Computed properties of Nb2Mo2S7Se (Cm)

Nb2Mo2S7Se was derived from Ta2Mo2S7Se (Cm; itself made from MoS2 by substitution) by replacing Ta by Nb.

How was it computed?
We optimised the atoms and lattice with plane-wave r2SCAN+D3(BJ) in VASP, keeping the symmetry. We then ran OFR2 (VASP) on the result. For comparison we relaxed it with rev-vdW-DF2 (VASP).

Computing times, on virtual CPUs of a shared Intel Xeon server
Method | k-points | One run
r2SCAN+D3(BJ) (VASP) | 9×6×9 | 3.1 min on 16 CPUs
rev-vdW-DF2 (VASP) | 9×6×9 | 3.1 min on 12 CPUs
OFR2 (VASP) | 9×6×9 | 4.3 min on 6 CPUs
One run is the wall time to compute the 12-atom cell from scratch, at fixed geometry with those k-points, plus any analysis of its bands, orbitals and charges, which differs between methods.

The formation energy's elemental references include the S8 molecule. OFR2 is an orbital-free form of r2SCAN, made for metals, which takes the density's Laplacian in place of the kinetic energy density. The density of states is a broadened average over interpolated bands, and can be 20% or more from the value at the Fermi level itself.

Where are the atoms?
The crystal is monoclinic (Cm). Its primitive cell in extended XYZ format, in Å:
12
Lattice="0 3.2761 0 -1.1561 0 5.5594 11.4009 -1.638 5.2392" pbc="T T T"
S 3.767 0 4.614
S 6.524 1.638 6.142
S 0.729 0 3.985
S 3.142 1.638 7.44
S 7.013 0 3.393
S 1.329 1.638 1.263
S 8.916 0 9.583
Se 9.626 1.638 6.786
Mo 8.178 0 5.502
Mo 2.621 0 2.488
Nb 2.054 1.638 5.225
Nb 7.569 1.638 8.37

What does the calculation predict?
Property | r2SCAN+D3(BJ) | rev-vdW-DF2 | OFR2
Formation energy (eV/atom) | −1.119 | −1.076 | n/a
Volume per atom (Å³) | 18.96 | 18.86 | n/a
Density of states within 0.4 eV of E_F (states/eV per atom) | 0.47 | 0.54 | 0.51

It has no band gap in r2SCAN+D3(BJ), and the states at the Fermi level are mainly Mo d and Nb d.